Relaxed structures: WTiSSe3

Hydrostatic pressure was applied to WTiSSe3. The atoms and the lattice relaxed at each pressure.

WTiSSe3 (C2/m), at 0.5 GPa, relaxed in r2SCAN+D3(BJ) (VASP):
{"group": "C2/m", "cell": {"a": 25.948, "b": 3.312, "c": 5.825, "beta": 102.4}, "sites": [["S", "4i", 0.1844, 0.5, 0.343], ["Se", "4i", 0.0612, 0, 0.7228], ["Se", "4i", 0.0623, 0.5, 0.2262], ["Se", "4i", 0.1932, 0, 0.8477], ["Ti", "4i", 0.1274, 0.5, 0.9398], ["W", "4i", 0.1272, 0, 0.4588]]}

WTiSSe3 (C2/m), at 0.5 GPa, relaxed in rev-vdW-DF2 (VASP):
{"group": "C2/m", "cell": {"a": 25.864, "b": 3.312, "c": 5.829, "beta": 102.52}, "sites": [["S", "4i", 0.1858, 0.5, 0.3465], ["Se", "4i", 0.0608, 0.5, 0.2257], ["Se", "4i", 0.0612, 0, 0.724], ["Se", "4i", 0.1936, 0, 0.8494], ["Ti", "4i", 0.1278, 0.5, 0.9502], ["W", "4i", 0.1273, 0, 0.4542]]}

WTiSSe3 (C2/m), at 1 GPa, relaxed in r2SCAN+D3(BJ) (VASP):
{"group": "C2/m", "cell": {"a": 25.768, "b": 3.306, "c": 5.815, "beta": 102.45}, "sites": [["S", "4i", 0.1848, 0.5, 0.3434], ["Se", "4i", 0.0607, 0, 0.7224], ["Se", "4i", 0.0618, 0.5, 0.2256], ["Se", "4i", 0.1936, 0, 0.8482], ["Ti", "4i", 0.1274, 0.5, 0.9399], ["W", "4i", 0.1272, 0, 0.4588]]}

WTiSSe3 (C2/m), at 1 GPa, relaxed in rev-vdW-DF2 (VASP):
{"group": "C2/m", "cell": {"a": 25.675, "b": 3.306, "c": 5.818, "beta": 102.58}, "sites": [["S", "4i", 0.1863, 0.5, 0.3468], ["Se", "4i", 0.0603, 0.5, 0.2251], ["Se", "4i", 0.0607, 0, 0.7235], ["Se", "4i", 0.194, 0, 0.8499], ["Ti", "4i", 0.1277, 0.5, 0.9502], ["W", "4i", 0.1273, 0, 0.4542]]}

WTiSSe3 (C2/m), at 1.5 GPa, relaxed in r2SCAN+D3(BJ) (VASP):
{"group": "C2/m", "cell": {"a": 25.609, "b": 3.3, "c": 5.804, "beta": 102.48}, "sites": [["S", "4i", 0.1853, 0.5, 0.343], ["Se", "4i", 0.0603, 0, 0.7216], ["Se", "4i", 0.0615, 0.5, 0.2247], ["Se", "4i", 0.1941, 0, 0.8482], ["Ti", "4i", 0.1274, 0.5, 0.9391], ["W", "4i", 0.1273, 0, 0.4587]]}

WTiSSe3 (C2/m), at 1.5 GPa, relaxed in rev-vdW-DF2 (VASP):
{"group": "C2/m", "cell": {"a": 25.503, "b": 3.3, "c": 5.808, "beta": 102.65}, "sites": [["S", "4i", 0.1868, 0.5, 0.3474], ["Se", "4i", 0.0598, 0.5, 0.2246], ["Se", "4i", 0.0602, 0, 0.7231], ["Se", "4i", 0.1944, 0, 0.8506], ["Ti", "4i", 0.1277, 0.5, 0.9505], ["W", "4i", 0.1273, 0, 0.4543]]}

WTiSSe3 (C2/m), at 2 GPa, relaxed in r2SCAN+D3(BJ) (VASP):
{"group": "C2/m", "cell": {"a": 25.467, "b": 3.295, "c": 5.794, "beta": 102.52}, "sites": [["S", "4i", 0.1856, 0.5, 0.3434], ["Se", "4i", 0.0599, 0, 0.7214], ["Se", "4i", 0.0611, 0.5, 0.2243], ["Se", "4i", 0.1944, 0, 0.8487], ["Ti", "4i", 0.1274, 0.5, 0.9392], ["W", "4i", 0.1273, 0, 0.4587]]}

WTiSSe3 (C2/m), at 2 GPa, relaxed in rev-vdW-DF2 (VASP):
{"group": "C2/m", "cell": {"a": 25.357, "b": 3.295, "c": 5.798, "beta": 102.69}, "sites": [["S", "4i", 0.1873, 0.5, 0.3475], ["Se", "4i", 0.0595, 0.5, 0.224], ["Se", "4i", 0.0598, 0, 0.7227], ["Se", "4i", 0.1948, 0, 0.851], ["Ti", "4i", 0.1277, 0.5, 0.9504], ["W", "4i", 0.1274, 0, 0.4542]]}
